K3Au3P2 (R-3m)

This crystal was derived from K3Cu3P2 (R-3m) by replacing Cu by Au.

Method
r2SCAN: meta-GGA DFT, gave the structure
HSE06: hybrid DFT, at the r2SCAN geometry
PBEsol: plane-wave DFT, relaxed for itself

Computing times, on virtual CPUs of a shared AMD EPYC server
Method | k-points | One run
r2SCAN | 6×6×6 | 49 s on 1 CPU
PBEsol | 6×6×6 | 29 s on 1 CPU
r2SCAN+D4 | 6×6×6 | 35 s on 1 CPU
HSE06 | 4×4×4 | 45 s on 2 CPUs
LC-ωPBE+SOC | 4×4×4 | 6.2 min on 8 CPUs
One run is the wall time to compute the 8-atom cell from scratch, at fixed geometry with those k-points, plus any analysis of its bands, orbitals and charges, which differs between methods.

The formation energy's elemental references include orthorhombic P.

Properties
Property | r2SCAN | HSE06 | PBEsol
Band gap (eV) | 1.42 | 1.72 | 1.06
Formation energy (eV/atom) | −0.579 | n/a | −0.467
Volume per atom (Å³) | 26.83 | n/a | 25.95
Mean static permittivity | 13.7 | n/a | n/a
Bulk modulus (GPa) | n/a | n/a | 27

In r2SCAN the gap is direct. LC-ωPBE typically makes a semiconductor's gap 4.5 eV too wide. The hybrid LC-ωPBE+SOC in a DFT program disagrees on the band gap, giving 5.33 eV. The machine-learned potential MACE-MPA-0 disagrees on the volume per atom, giving 30.02 Å³.

Stability
At 0 K, r2SCAN finds no imaginary vibration at the zone centre, though the machine-learned potential MACE-MPA-0 finds almost no stiffness against one strain.

Structure
The crystal is trigonal (R-3m). Its primitive cell in JSON:
{"lattice_angstrom": [[-6.1639, 0.0, 0.0], [3.082, -5.3381, 0.0], [3.082, 1.7794, 6.5228]], "species": ["P", "P", "K", "K", "K", "Au", "Au", "Au"], "fractional": [[0.4983, 0.2491, 0.7474], [0.5017, 0.7509, 0.2526], [0.0, 0.0, 0.0], [0.8251, 0.4125, 0.2376], [0.1749, 0.5875, 0.7624], [0.5, 0.5, 0.5], [0.0, 0.0, 0.5], [0.5, 0.0, 0.5]]}